Relaxed structures: HfTiGeSi3

Films of HfTiGeSi3 with (100) faces were cut to different thicknesses. Each has the bulk's composition, and bare surfaces. Indices refer to the conventional cell of the ordered crystal (C2). The in-plane lattice was held at the bulk's, and all atoms relaxed.

The (100) surface of HfTiGeSi3 (C2), 4.3 Å film, relaxed in PBEsol:
12
Lattice="5.0293 0 0 0 8.4346 0 0 0 15.1497" pbc="T T F"
Ge 1.603 2.339 6.146
Si 4.663 3.878 6.313
Si 3.629 0.623 6.605
Si 1.217 5.806 6.561
Hf 3.722 6.442 6.625
Ti 1.071 8.323 7.175
Ti 2.556 4.106 7.974
Hf 4.934 2.225 8.525
Si 5.028 4.841 8.545
Si 2.41 1.589 8.588
Si 3.994 8.096 8.836
Ge 2.024 6.557 9.004

The (100) surface of HfTiGeSi3 (C2), 6.4 Å film, relaxed in PBEsol:
18
Lattice="5.0293 0 0 0 8.4346 0 0 0 17.2994" pbc="T T F"
Si 3.719 0.653 6.518
Ge 1.628 2.661 6.52
Hf 3.726 6.395 6.456
Si 4.056 3.713 6.634
Si 1.213 5.616 6.561
Ti 1.177 8.394 6.614
Si 2.418 1.272 8.65
Hf 4.933 2.081 8.65
Ti 2.418 4.25 8.65
Si 4.933 5.028 8.65
Ge 2.418 7.058 8.65
Si 4.933 7.681 8.65
Si 0.781 3.713 10.665
Si 3.623 5.616 10.738
Ti 3.659 8.394 10.685
Si 1.117 0.653 10.781
Ge 3.209 2.661 10.78
Hf 1.11 6.395 10.843

The (100) surface of HfTiGeSi3 (C2), 8.6 Å film, relaxed in PBEsol:
24
Lattice="5.0293 0 0 0 8.4346 0 0 0 19.449" pbc="T T F"
Si 3.727 0.584 6.546
Ge 1.848 2.54 6.496
Si 4.091 3.774 6.51
Hf 3.693 6.393 6.535
Si 1.182 5.744 6.637
Ti 1.183 8.4 6.682
Hf 4.973 2.131 8.475
Ti 2.415 4.229 8.571
Si 4.935 5 8.634
Si 2.449 1.26 8.709
Ge 2.348 7.067 8.739
Si 4.849 7.702 8.728
Ge 3.697 2.85 10.71
Si 1.196 3.485 10.721
Si 3.596 5.477 10.74
Si 1.11 0.783 10.815
Ti 3.63 0.012 10.878
Hf 1.072 6.349 10.974
Si 4.863 1.527 12.812
Ti 4.862 4.183 12.767
Hf 2.352 2.176 12.914
Si 2.318 4.801 12.903
Si 1.955 7.991 12.939
Ge 4.197 6.757 12.953
